Computed properties of Co15Al4 (P4/mmm)

The starting structure is that of Cu15Al4 (P4/mmm), with Cu replaced by Co.

VASP relaxed the cell in PBEsol, with PBE PAW potentials (Al, Co), a 450 eV cutoff, Gaussian smearing of 0.1 eV. A copy was also relaxed with the machine-learned potential SevenNet-l3i5.

Computing times, on virtual CPUs of a shared server
Method | k-points | One run
PBEsol (VASP) | 9×9×2 | 4 min on 16 CPUs
SevenNet-l3i5 | n/a | 1.6 s on 1 CPU
One run is the wall time to compute the 19-atom cell from scratch, at fixed geometry with those k-points, plus any analysis of its bands, orbitals and charges, which differs between methods.

The density of states is a broadened average over interpolated bands, and can be 20% or more from the value at the Fermi level itself. The spins were started parallel, and another order may lie lower. The k-mesh alone can make changes of about 3% in the density of states, so its trend here is hardly resolved.

The crystal is tetragonal (P4/mmm). Its primitive cell in extended XYZ format, in Å:
19
Lattice="-3.5457 0 0 0 -3.5457 0 0 0 16.9461" pbc="T T T"
Al 0 0 3.235
Al 0 0 6.731
Al 0 0 10.215
Al 0 0 13.711
Co -1.773 -1.773 0
Co -1.773 -1.773 3.252
Co -1.773 -1.773 6.717
Co -1.773 -1.773 10.229
Co -1.773 -1.773 13.694
Co -1.773 0 1.461
Co -1.773 0 4.985
Co -1.773 0 8.473
Co -1.773 0 11.961
Co -1.773 0 15.485
Co 0 -1.773 1.461
Co 0 -1.773 4.985
Co 0 -1.773 8.473
Co 0 -1.773 11.961
Co 0 -1.773 15.485

Property | PBEsol | SevenNet-l3i5
Formation energy (eV/atom) | −0.037 | −0.121
Spin moment per atom (μB) | 1.09 | n/a
Volume per atom (Å³) | 11.21 | 11.65
Bulk modulus (GPa) | n/a | 158
Density of states within 0.4 eV of E_F (states/eV per atom) | 1.47 | n/a

It has no band gap in PBEsol, and the states at the Fermi level are mainly Co d.

At 0 K, SevenNet-l3i5 finds it unstable, with imaginary vibration in a supercell of 76 atoms (down to 40i cm⁻¹).